Relaxed structures: Ga2AsSb

One point defect at a time was put into Ga2AsSb: Ga vacancy; Sb vacancy; Ga interstitial. The perfect cell has 32 atoms. Its lattice was held, and the atoms relaxed.

A neutral Sb vacancy in Ga2AsSb (P-4m2), 32-atom cell, relaxed in r2SCAN:
{"group": "I-42m", "cell": {"a": 11.807, "c": 11.805}, "sites": [["As", "16j", 0.0019, 0.248, 0.2565], ["Ga", "8i", 0.084, 0.084, 0.8569], ["Ga", "8i", 0.1364, 0.1364, 0.3763], ["Ga", "16j", 0.1247, 0.3691, 0.1345], ["Sb", "2b", 0, 0, 0.5], ["Sb", "4c", 0, 0.5, 0], ["Sb", "8i", 0.2259, 0.2259, 0.9945]]}

A neutral Ga interstitial in Ga2AsSb (P-4m2), 32-atom cell, relaxed in r2SCAN:
{"group": "I-42m", "cell": {"a": 11.807, "c": 11.805}, "sites": [["As", "4d", 0, 0.5, 0.25], ["As", "4e", 0, 0, 0.2512], ["As", "8i", 0.2447, 0.2447, 0.2547], ["Ga", "2b", 0, 0, 0.5], ["Ga", "8i", 0.1234, 0.1234, 0.1339], ["Ga", "8i", 0.1334, 0.1334, 0.6392], ["Ga", "16j", 0.1232, 0.3749, 0.866], ["Sb", "8f", 0, 0.2491, 0], ["Sb", "8g", 0, 0.2537, 0.5]]}

A neutral Ga interstitial in Ga2AsSb (P-4m2), 32-atom cell, relaxed in PBE:
{"group": "I-42m", "cell": {"a": 11.973, "c": 11.967}, "sites": [["As", "4d", 0, 0.5, 0.25], ["As", "4e", 0, 0, 0.252], ["As", "8i", 0.2443, 0.2443, 0.2552], ["Ga", "2b", 0, 0, 0.5], ["Ga", "8i", 0.1232, 0.1232, 0.134], ["Ga", "8i", 0.134, 0.134, 0.6397], ["Ga", "16j", 0.1233, 0.3751, 0.8665], ["Sb", "8f", 0, 0.249, 0], ["Sb", "8g", 0, 0.253, 0.5]]}
